Relaxed structures: TiPdGe

One point defect at a time was put into TiPdGe: Ti vacancy; Ge vacancy (next to 3 Pd and 6 Ti). The perfect cell has 27 atoms. Its lattice was held, and the atoms relaxed.

A neutral Ti vacancy in TiPdGe (P31m), 27-atom cell, relaxed in PBE:
26
Lattice="-6.6496 0 -3.7259 3.3248 5.7588 -3.7259 3.3248 -5.7588 -3.7259" pbc="T T T"
Pd -0.828 -1.434 -9.739
Pd 1.712 0.005 -8.999
Pd -0.852 1.485 -8.999
Ti 1.436 -2.505 -7.482
Ge -0.252 -0.436 -7.503
Ti -2.887 -0.009 -7.482
Ti 3.988 0.076 -7.447
Ti 1.375 2.382 -7.433
Ti -1.928 3.491 -7.447
Ge -3.061 -5.303 -7.334
Pd 1.69 0.005 -5.857
Pd -0.841 1.466 -5.857
Ge -0.007 -3.846 -5.659
Ge -3.327 -1.929 -5.659
Pd 2.48 -4.295 -5.596
Ge 3.344 -1.937 -5.571
Pd -4.96 0 -5.596
Ge -3.349 1.928 -5.571
Ge 3.323 1.951 -5.58
Ge 0.028 3.854 -5.58
Pd -0.89 -1.542 -5.397
Pd 2.508 4.343 -5.294
Ti 1.339 2.319 -3.773
Ti 1.396 -2.431 -3.739
Ti -2.804 -0.006 -3.739
Ge -0.002 -0.004 -3.743

A neutral Ge vacancy (next to 3 Pd and 6 Ti) in TiPdGe (P31m), 27-atom cell, relaxed in PBE:
{"group": "R3", "cell": {"a": 11.518, "c": 11.178}, "sites": [["Ge", "3a", 0, 0, 0.5001], ["Ge", "3a", 0, 0, 0.8461], ["Ge", "9b", 0.0067, 0.6685, 0.1667], ["Ge", "9b", 0.0228, 0.2944, 0.3242], ["Pd", "9b", 0.0804, 0.2472, 0.5275], ["Pd", "9b", 0.0804, 0.2401, 0.1223], ["Pd", "9b", 0.0813, 0.5059, 0.5188], ["Ti", "9b", 0.1767, 0.1533, 0.3243], ["Ti", "9b", 0.1901, 0.1356, 0.6762], ["Ti", "9b", 0.2, 0.739, 0.6689]]}
